Relaxed structures: La3PtTe2

Films of La3PtTe2 with (100) faces were cut to different thicknesses. Each has the bulk's composition, and bare surfaces. Indices refer to the conventional cell of the ordered crystal (I4/mmm). The in-plane lattice was held at the bulk's, and all atoms relaxed.

La3PtTe2 (I4/mmm), relaxed in PBEsol:
{"group": "I4/mmm", "cell": {"a": 4.464, "c": 18.595}, "sites": [["La", "2a", 0, 0, 0], ["La", "4e", 0, 0, 0.3492], ["Pt", "2b", 0, 0, 0.5], ["Te", "4e", 0, 0, 0.174]]}

The (100) surface of La3PtTe2 (I4/mmm), 4.5 Å film, relaxed in r2SCAN:
12
Lattice="18.7614 0 0 0 4.5728 0 0 0 15.2321" pbc="T T F"
Te 6.004 2.286 6.063
La 9.381 2.286 6.129
Te 12.758 2.286 6.063
La 2.725 2.286 7.087
La 16.037 2.286 7.087
Pt 0 2.286 7.344
Pt 9.381 0 7.889
La 6.656 0 8.145
La 12.106 0 8.145
La 0 0 9.103
Te 3.377 0 9.169
Te 15.384 0 9.169

The (100) surface of La3PtTe2 (I4/mmm), 4.5 Å film, relaxed in PBEsol:
12
Lattice="18.5955 0 0 0 4.4638 0 0 0 15.2321" pbc="T T F"
Te 5.979 2.232 6.11
Te 12.616 2.232 6.11
La 9.298 2.232 6.27
La 2.765 2.232 7.017
La 15.83 2.232 7.017
Pt 0 2.232 7.203
Pt 9.298 0 8.029
La 6.532 0 8.215
La 12.063 0 8.215
La 0 0 8.962
Te 3.319 0 9.122
Te 15.277 0 9.122

The (100) surface of La3PtTe2 (I4/mmm), 6.7 Å film, relaxed in r2SCAN:
18
Lattice="18.7614 0 0 0 4.5728 0 0 0 17.4642" pbc="T T F"
Te 6.033 2.286 6.367
Te 12.728 2.286 6.367
La 2.755 2.286 6.584
La 16.006 2.286 6.584
Pt 0 2.286 6.714
La 9.381 2.286 6.878
La 0 0 8.732
Te 3.188 0 8.732
La 6.406 0 8.732
Pt 9.381 0 8.732
La 12.355 0 8.732
Te 15.574 0 8.732
La 9.381 2.286 10.586
Pt 0 2.286 10.751
La 2.755 2.286 10.88
La 16.006 2.286 10.88
Te 6.033 2.286 11.097
Te 12.728 2.286 11.097

The (100) surface of La3PtTe2 (I4/mmm), 6.7 Å film, relaxed in PBEsol:
18
Lattice="18.5955 0 0 0 4.4638 0 0 0 17.4642" pbc="T T F"
Te 5.984 2.232 6.388
Te 12.611 2.232 6.388
La 2.756 2.232 6.604
La 15.839 2.232 6.604
Pt 0 2.232 6.733
La 9.298 2.232 6.885
La 0 0 8.732
Te 3.167 0 8.732
La 6.327 0 8.732
Pt 9.298 0 8.732
La 12.268 0 8.732
Te 15.429 0 8.732
La 9.298 2.232 10.579
Pt 0 2.232 10.731
La 2.756 2.232 10.86
La 15.839 2.232 10.86
Te 5.984 2.232 11.077
Te 12.611 2.232 11.077

The (100) surface of La3PtTe2 (I4/mmm), 8.9 Å film, relaxed in r2SCAN:
24
Lattice="18.7614 0 0 0 4.5728 0 0 0 19.6963" pbc="T T F"
Te 5.944 2.286 6.09
Te 12.817 2.286 6.09
La 9.381 2.286 6.61
La 2.704 2.286 6.82
La 16.057 2.286 6.82
Pt 0 2.286 7.175
La 6.377 0 8.371
Pt 9.381 0 8.357
La 12.384 0 8.371
Te 3.213 0 8.939
Te 15.549 0 8.939
La 0 0 9.222
La 9.381 2.286 10.475
Te 6.168 2.286 10.757
Te 12.593 2.286 10.757
Pt 0 2.286 11.339
La 3.004 2.286 11.326
La 15.758 2.286 11.326
Pt 9.381 0 12.521
La 6.677 0 12.876
La 12.085 0 12.876
La 0 0 13.086
Te 3.436 0 13.606
Te 15.325 0 13.606

The (100) surface of La3PtTe2 (I4/mmm), 8.9 Å film, relaxed in PBEsol:
24
Lattice="18.5955 0 0 0 4.4638 0 0 0 19.6963" pbc="T T F"
Te 5.931 2.232 6.145
Te 12.664 2.232 6.145
La 9.298 2.232 6.704
La 2.729 2.232 6.828
La 15.866 2.232 6.828
Pt 0 2.232 7.151
La 6.285 0 8.434
La 12.311 0 8.434
Pt 9.298 0 8.454
Te 3.172 0 8.94
Te 15.424 0 8.94
La 0 0 9.163
La 9.298 2.232 10.534
Te 6.126 2.232 10.756
Te 12.469 2.232 10.756
Pt 0 2.232 11.242
La 3.013 2.232 11.263
La 15.582 2.232 11.263
Pt 9.298 0 12.546
La 6.568 0 12.868
La 12.027 0 12.868
La 0 0 12.992
Te 3.367 0 13.551
Te 15.229 0 13.551
